Computed properties of LaAuS2O (P21)

LaAuS2O was derived from LaAuO3 (P21/m) by replacing 66.7% of the O by S in an ordered pattern.

Our DFT code relaxed the cell in r2SCAN, with our DFT code's soft PAW datasets, plane waves to 500 eV, Gaussian smearing of 0.02 eV. That geometry also served for the hybrid HSE06 (our DFT code). A copy was also relaxed with PBEsol (our DFT code).

Computing times, on virtual CPUs of a shared AMD EPYC server
Method | k-points | One run
r2SCAN (our DFT code) | 7×4×4 | 1.7 min on 1 CPU
PBEsol (our DFT code) | 7×4×4 | 66 s on 1 CPU
r2SCAN+D3(BJ) (our DFT code) | 7×4×4 | 2.4 min on 2 CPUs
PBEsol0 (our DFT code) | 4×2×2 | 1.8 min on 1 CPU
HSE06 (our DFT code) | 4×2×2 | 1.6 min on 1 CPU
One run is the wall time to compute the 10-atom cell from scratch, at fixed geometry with those k-points, plus any analysis of its bands, orbitals and charges, which differs between methods.

The cell's proportions changed by 32% as it relaxed. The formation energy's elemental references include the S8 molecule.

The crystal is monoclinic (P21). Its primitive cell in POSCAR format:
LaAuS2O
1.0
5.1607 0 -0.2817
0 7.4757 0
-2.8625 0 6.1322
S O La Au
4 2 2 2
Direct
0.7411 0.7195 0.0315
0.2589 0.2195 0.9685
0.7263 0.9594 0.6329
0.2737 0.4594 0.3671
0.0318 0.043 0.3389
0.9682 0.543 0.6611
0.1679 0.7823 0.5505
0.8321 0.2823 0.4495
0.0484 0.4957 0.9849
0.9516 0.9957 0.0151

Band gap (eV): r2SCAN gives 1.39, HSE06 gives 2.15, PBEsol gives 1.17
Formation energy (eV/atom): r2SCAN gives −1.490, PBEsol gives −1.341
Volume per atom (Å³): r2SCAN gives 23.05, PBEsol gives 22.45
Mean static permittivity: r2SCAN gives 12.3
Bulk modulus (GPa): PBEsol gives 56

In r2SCAN the valence edge is mainly S p and O p; the conduction edge is mainly S p and Au d. The hybrid PBEsol0 in our DFT code disagrees on the band gap, giving 2.81 eV. Local-orbital optB88-vdW in the program SIESTA has no result, as it relaxes the crystal to another structure. The machine-learned potential SevenNet-l3i5+D3(BJ) has no result, as it relaxes the crystal to another structure.

At 0 K, r2SCAN finds no imaginary vibration at the zone centre.